Relaxed structures: Al7As2Sb5

In Al7As2Sb5, one Al atom in 21 (site 3 of 7) was replaced by Ge, Hg or Pb. All runs used one cell of 42 atoms, in which the atoms and the lattice relaxed.

Ge substituting for Al (site 3 of 7) in Al7As2Sb5 (R3m), 1 in 21, spin-polarized, relaxed in r2SCAN:
42
Lattice="-6.4272 -3.7107 0.0042 6.4281 -3.7123 -0.0021 2.1305 1.2301 24.3529" pbc="T T T"
Sb -2.145 -3.713 2.429
Sb 2.142 -3.713 2.428
Sb -0.001 0 2.428
Al 2.142 -6.186 3.362
Al -0.002 -2.476 3.359
Al 4.285 -2.476 3.36
Sb 2.14 -6.186 6.029
Sb -0.005 -2.477 6.027
Sb 4.284 -2.478 6.027
Al -0.002 -4.95 6.964
Al -2.145 -1.239 6.964
Al 2.139 -1.239 6.951
Sb -0.005 -4.952 9.632
Sb -2.147 -1.24 9.632
Sb 2.137 -1.241 9.617
Al -2.151 -3.716 10.56
Al 2.138 -3.71 10.558
Al 0 -0.005 10.558
Sb -2.159 -3.721 13.229
Sb 2.136 -3.704 13.227
Sb 0.003 -0.01 13.227
Al 2.137 -6.177 14.163
Al -0.018 -2.485 14.163
Al 4.29 -2.485 14.161
As 2.135 -6.089 16.626
As -0.097 -2.53 16.626
As 4.366 -2.531 16.624
Al -0.007 -4.953 17.344
Al -2.15 -1.241 17.344
Ge 2.135 -1.242 17.281
Sb -0.01 -4.955 20.005
Sb -2.153 -1.243 20.005
Sb 2.132 -1.244 19.996
Al -2.146 -3.714 20.935
Al 2.133 -3.724 20.934
Al 6.412 -3.714 20.931
As -2.157 -3.72 23.403
As 2.131 -3.715 23.402
As -0.009 -0.009 23.402
Al -4.296 -2.481 24.117
Al -0.011 -2.481 24.115
Al 4.274 -2.481 24.113

Ge substituting for Al (site 3 of 7) in Al7As2Sb5 (R3m), 1 in 21, spin-polarized, relaxed in PBEsol (doubtful: it relaxed to a cell whose proportions differ from the given one's by over 8%):
42
Lattice="-6.4054 -3.6982 -0.0038 6.408 -3.7026 0.0019 2.146 1.239 24.3058" pbc="T T T"
Sb -2.135 -3.7 2.416
Sb 2.14 -3.7 2.418
Sb 6.41 -3.7 2.42
Al 0.002 -2.466 3.347
Al 2.14 -6.166 3.35
Al 4.275 -2.468 3.352
Sb 2.141 -6.165 6.01
Sb 0.001 -2.467 6.008
Sb 4.276 -2.468 6.012
Al 0.005 -4.932 6.944
Al -2.132 -1.231 6.944
Al 2.138 -1.233 6.937
Sb 0.006 -4.931 9.606
Sb -2.131 -1.23 9.606
Sb 2.14 -1.232 9.596
Al -2.133 -3.699 10.535
Al 2.142 -3.695 10.537
Al 0.008 0.001 10.537
Sb -2.135 -3.7 13.197
Sb 2.143 -3.691 13.199
Sb 0.011 0 13.199
Al 2.144 -6.157 14.133
Al 0 -2.467 14.132
Al 4.285 -2.469 14.135
As 2.145 -6.08 16.595
As -0.064 -2.505 16.594
As 4.352 -2.506 16.597
Al 0.01 -4.929 17.315
Al -2.126 -1.228 17.315
Ge 2.144 -1.23 17.255
Sb 0.011 -4.929 19.965
Sb -2.126 -1.228 19.965
Sb 2.144 -1.229 19.957
Al -2.118 -3.69 20.893
Al 2.146 -3.705 20.896
Al 6.41 -3.693 20.898
As -2.13 -3.697 23.356
As 2.147 -3.689 23.359
As 0.016 0.002 23.359
Al 2.148 -6.16 24.058
Al 0.009 -2.462 24.058
Al 4.284 -2.463 24.06

Ge substituting for Al (site 3 of 7) in Al7As2Sb5 (R3m), 1 in 21, spin-polarized, relaxed in HSE06:
42
Lattice="-6.423 -3.7083 -0.0007 6.4198 -3.7029 0.0003 2.1429 1.2372 24.3564" pbc="T T T"
Sb -2.143 -3.707 2.43
Sb 2.141 -3.704 2.43
Sb 0.002 0.002 2.43
Al 2.138 -6.174 3.364
Al -0.002 -2.471 3.361
Al 4.281 -2.469 3.365
Sb 2.139 -6.173 6.029
Sb -0.002 -2.471 6.026
Sb 4.283 -2.469 6.029
Al -0.002 -4.94 6.964
Al -2.141 -1.236 6.964
Al 2.139 -1.235 6.954
Sb -0.001 -4.94 9.63
Sb -2.14 -1.235 9.63
Sb 2.141 -1.234 9.617
Al -2.146 -3.709 10.558
Al 2.139 -3.7 10.559
Al 0.004 -0.002 10.559
Sb -2.15 -3.711 13.223
Sb 2.14 -3.693 13.225
Sb 0.01 -0.005 13.225
Al 2.138 -6.161 14.158
Al -0.014 -2.478 14.159
Al 4.292 -2.475 14.158
As 2.14 -6.067 16.622
As -0.095 -2.525 16.623
As 4.375 -2.521 16.622
Ge 2.14 -1.234 17.274
Al -0.002 -4.942 17.354
Al 4.278 -4.939 17.354
Sb 0.001 -4.939 20.01
Sb -2.138 -1.234 20.01
Sb 2.143 -1.232 19.991
Al -2.135 -3.702 20.934
Al 2.141 -3.709 20.934
Al 6.417 -3.699 20.934
As -2.143 -3.707 23.403
As 2.142 -3.698 23.404
As 0.007 0 23.404
Al -4.28 -2.471 24.119
Al 0.001 -2.469 24.119
Al 4.282 -2.467 24.119

Hg substituting for Al (site 3 of 7) in Al7As2Sb5 (R3m), 1 in 21, relaxed in r2SCAN:
42
Lattice="-6.4075 -3.6993 0.0009 6.4057 -3.6963 -0.0004 2.1333 1.2317 24.5656" pbc="T T T"
Sb -2.134 -3.697 2.466
Sb 2.131 -3.694 2.466
Sb 0.001 -0.004 2.466
Al 2.133 -6.161 3.399
Al -0.003 -2.467 3.41
Al 4.271 -2.466 3.399
Sb 2.134 -6.159 6.071
Sb -0.004 -2.467 6.078
Sb 4.274 -2.466 6.071
Al -0.002 -4.932 7.025
Al 4.268 -4.929 7.024
Al 2.136 -1.232 7.004
Sb -0.002 -4.931 9.693
Sb -2.137 -1.233 9.693
Sb 2.135 -1.232 9.665
Al -2.147 -3.704 10.648
Al 2.133 -3.687 10.647
Al 0.008 -0.007 10.647
Sb -2.158 -3.711 13.301
Sb 2.134 -3.672 13.3
Sb 0.021 -0.013 13.3
Al 2.133 -6.131 14.3
Al -0.03 -2.482 14.301
Al 4.297 -2.481 14.299
As 2.133 -6.021 16.728
As -0.126 -2.538 16.729
As 4.393 -2.536 16.728
Al -0.003 -4.932 17.426
Al -2.138 -1.234 17.426
Hg 2.133 -1.233 17.419
Sb -0.003 -4.932 20.147
Sb -2.138 -1.234 20.147
Sb 2.133 -1.233 20.233
Al -2.139 -3.7 21.169
Al 2.132 -3.699 21.169
Al -0.003 -0.001 21.169
As -2.126 -3.693 23.643
As 2.133 -3.713 23.644
As 6.391 -3.69 23.644
Al -4.274 -2.475 24.356
Al 0.001 -2.464 24.355
Al 4.262 -2.462 24.355

Hg substituting for Al (site 3 of 7) in Al7As2Sb5 (R3m), 1 in 21, relaxed in PBEsol (doubtful: it relaxed to a cell whose proportions differ from the given one's by over 8%):
42
Lattice="-6.3855 -3.6867 0.0008 6.3846 -3.6851 -0.0004 2.126 1.2275 24.5058" pbc="T T T"
Sb -2.127 -3.685 2.451
Sb 2.123 -3.682 2.451
Sb 0.001 -0.006 2.451
Al 2.127 -6.141 3.387
Al -0.004 -2.459 3.4
Al 4.258 -2.458 3.387
Sb 2.128 -6.138 6.051
Sb -0.004 -2.46 6.061
Sb 4.261 -2.459 6.051
Al -0.001 -4.917 7.01
Al 4.254 -4.913 7.01
Al 2.13 -1.228 6.985
Sb 2.128 -1.229 9.637
Sb -0.002 -4.916 9.67
Sb 4.254 -4.914 9.67
Al -2.14 -3.692 10.627
Al 2.126 -3.674 10.626
Al 0.009 -0.007 10.626
Sb -2.151 -3.699 13.272
Sb 2.127 -3.66 13.272
Sb 0.022 -0.013 13.272
Al 2.127 -6.111 14.27
Al -0.029 -2.474 14.271
Al 4.284 -2.473 14.27
As 2.126 -6.022 16.702
As -0.107 -2.519 16.703
As 4.361 -2.519 16.702
Al -0.002 -4.916 17.385
Al -2.13 -1.23 17.385
Hg 2.126 -1.229 17.375
Sb -0.002 -4.916 20.094
Sb 4.254 -4.915 20.093
Sb 2.125 -1.23 20.168
Al -2.132 -3.688 21.115
Al 2.125 -3.687 21.117
Al -0.002 -0.002 21.117
As -2.12 -3.681 23.589
As 2.125 -3.7 23.59
As 6.371 -3.68 23.59
Al -4.259 -2.467 24.289
Al 0.002 -2.456 24.289
Al 4.247 -2.454 24.288

Pb substituting for Al (site 3 of 7) in Al7As2Sb5 (R3m), 1 in 21, spin-polarized, relaxed in r2SCAN:
42
Lattice="-6.4552 -3.7269 0 6.4548 -3.7262 0 2.1517 1.2423 24.468" pbc="T T T"
Sb -2.15 -3.726 2.465
Sb 2.148 -3.722 2.465
Sb 0.002 -0.005 2.465
Al 2.151 -6.208 3.386
Al -0.003 -2.486 3.397
Al 4.305 -2.486 3.386
Sb 2.152 -6.205 6.055
Sb -0.006 -2.488 6.063
Sb 4.309 -2.487 6.055
Al 0 -4.97 6.993
Al 4.302 -4.968 6.993
Al 2.152 -1.242 6.961
Sb 2.152 -1.242 9.619
Sb 0 -4.969 9.667
Sb -2.152 -1.242 9.667
Al -2.166 -3.735 10.578
Al 2.151 -3.71 10.578
Al 0.014 -0.008 10.578
Sb -2.179 -3.743 13.248
Sb 2.152 -3.694 13.249
Sb 0.028 -0.016 13.249
Al 2.151 -6.163 14.173
Al -0.041 -2.508 14.172
Al 4.344 -2.508 14.173
As 2.151 -5.922 16.623
As -0.249 -2.628 16.622
As 4.553 -2.628 16.623
Pb 2.152 -1.242 17.331
Al 0 -4.968 17.423
Al -2.151 -1.242 17.423
Sb 0 -4.969 20.111
Sb -2.152 -1.242 20.111
Sb 2.151 -1.242 20.277
Al 2.151 -3.758 21.085
Al -2.126 -3.712 21.084
Al 6.428 -3.711 21.085
As -2.144 -3.722 23.555
As 2.151 -3.735 23.556
As 6.447 -3.722 23.556
Al -4.303 -2.487 24.261
Al 0.001 -2.484 24.261
Al 4.301 -2.483 24.261

Pb substituting for Al (site 3 of 7) in Al7As2Sb5 (R3m), 1 in 21, spin-polarized, relaxed in PBEsol (doubtful: it relaxed to a cell whose proportions differ from the given one's by over 8%):
42
Lattice="-6.4324 -3.7137 -0.0076 6.4353 -3.7189 0.0038 2.1657 1.2504 24.3995" pbc="T T T"
Sb -2.139 -3.713 2.456
Sb 2.145 -3.711 2.46
Sb 0.005 -0.004 2.46
Al 2.15 -6.189 3.374
Al 0.001 -2.478 3.386
Al 4.296 -2.479 3.378
Sb 2.153 -6.184 6.036
Sb 0 -2.478 6.045
Sb 4.302 -2.479 6.039
Al 2.152 -1.235 6.937
Al 0.008 -4.954 6.971
Al 4.296 -4.952 6.974
Sb 0.011 -4.951 9.636
Sb 4.299 -4.951 9.64
Sb 2.154 -1.234 9.591
Al -2.148 -3.718 10.54
Al 2.155 -3.695 10.544
Al 0.023 -0.004 10.544
Sb -2.16 -3.725 13.203
Sb 2.158 -3.677 13.208
Sb 0.041 -0.01 13.208
Al 2.16 -6.142 14.128
Al -0.027 -2.494 14.127
Al 4.342 -2.495 14.131
As 2.162 -5.907 16.577
As -0.225 -2.608 16.576
As 4.547 -2.61 16.58
Pb 2.161 -1.231 17.286
Al 0.018 -4.946 17.373
Al -2.128 -1.229 17.373
Sb 0.02 -4.945 20.047
Sb -2.126 -1.227 20.047
Sb 2.162 -1.23 20.219
Al -2.097 -3.689 21.018
Al 2.164 -3.739 21.024
Al 6.425 -3.692 21.028
As -2.112 -3.698 23.483
As 2.166 -3.717 23.489
As 6.446 -3.701 23.493
Al -4.267 -2.47 24.189
Al 0.027 -2.463 24.193
Al 4.306 -2.463 24.196

Pb substituting for Al (site 3 of 7) in Al7As2Sb5 (R3m), 1 in 21, spin-polarized, relaxed in HSE06:
42
Lattice="-6.4511 -3.7246 -0.0001 6.4484 -3.7198 0.0001 2.1507 1.2417 24.4517" pbc="T T T"
Sb -2.15 -3.722 2.465
Sb 2.147 -3.717 2.465
Sb 0.003 -0.004 2.465
Al 2.148 -6.2 3.386
Al -0.003 -2.483 3.394
Al 4.301 -2.481 3.386
Sb 2.148 -6.197 6.053
Sb -0.006 -2.484 6.059
Sb 4.305 -2.482 6.053
Al -0.002 -4.964 6.989
Al 4.297 -4.961 6.989
Al 2.15 -1.24 6.958
Sb 2.15 -1.24 9.616
Sb -0.001 -4.963 9.661
Sb 4.298 -4.96 9.661
Al -2.166 -3.731 10.568
Al 2.148 -3.705 10.569
Al 0.014 -0.009 10.569
Sb -2.184 -3.742 13.236
Sb 2.149 -3.683 13.238
Sb 0.033 -0.019 13.238
Al 2.147 -6.153 14.163
Al -0.046 -2.507 14.164
Al 4.342 -2.505 14.163
As 2.147 -5.911 16.614
As -0.255 -2.628 16.614
As 4.551 -2.626 16.614
Pb 2.148 -1.241 17.309
Al -0.003 -4.964 17.421
Al -2.152 -1.242 17.421
Sb 0 -4.962 20.101
Sb -2.149 -1.24 20.101
Sb 2.151 -1.239 20.242
Al -2.128 -3.71 21.066
Al 2.149 -3.747 21.068
Al 6.427 -3.706 21.068
As -2.14 -3.716 23.536
As 2.15 -3.732 23.538
As 6.44 -3.713 23.538
Al -4.3 -2.488 24.247
Al 0.003 -2.479 24.248
Al 4.295 -2.476 24.248
